Crystal record: Re2SSe3 (Cm)

This crystal was built from Pt2SSe3 (Pm; itself made from PtSe2 by substitution) by rearranging the S and Se atoms into a pattern of space group Cm, then replacing Pt by Re.

The geometry is from rev-vdW-DF2 (VASP, 450 eV cutoff) under symmetry constraints.

Computing times, on virtual CPUs of a shared server
Method | k-points | One run
rev-vdW-DF2 (VASP) | 10×7×7 | not given
r2SCAN (GPAW) | 10×7×7 | 6.6 min on 8 CPUs
One run is the wall time to compute the 6-atom cell from scratch, at fixed geometry with those k-points, plus any analysis of its bands, orbitals and charges, which differs between methods.

The cell's proportions changed by 53% as it relaxed. A machine-learned potential finds that this structure, once disturbed, distorts and gains at least 66 meV per atom. The density of states is a broadened average over interpolated bands, and can be 20% or more from the value at the Fermi level itself. The formation energy's elemental references include the S8 molecule.

{"space_group": "Cm (No. 8)", "abc_angstrom": [14.059, 3.234, 5.904], "angles": [90, 114.52, 90], "sites": [["S", "2a", 0.8823, 0, 0.5537], ["Se", "2a", 0.3598, 0, 0.0298], ["Se", "2a", 0.1057, 0, 0.4257], ["Se", "2a", 0.6416, 0, 0.9616], ["Re", "2a", 0.2539, 0, 0.3061], ["Re", "2a", 0.7471, 0, 0.6856]]}

Method | Formation energy (eV/atom) | Volume per atom (Å³) | Density of states at E_F (states/eV per atom)
rev-vdW-DF2 | −0.350 | 20.35 | 0.40

It has no band gap in rev-vdW-DF2, and the states at the Fermi level are mainly Re d and Se p.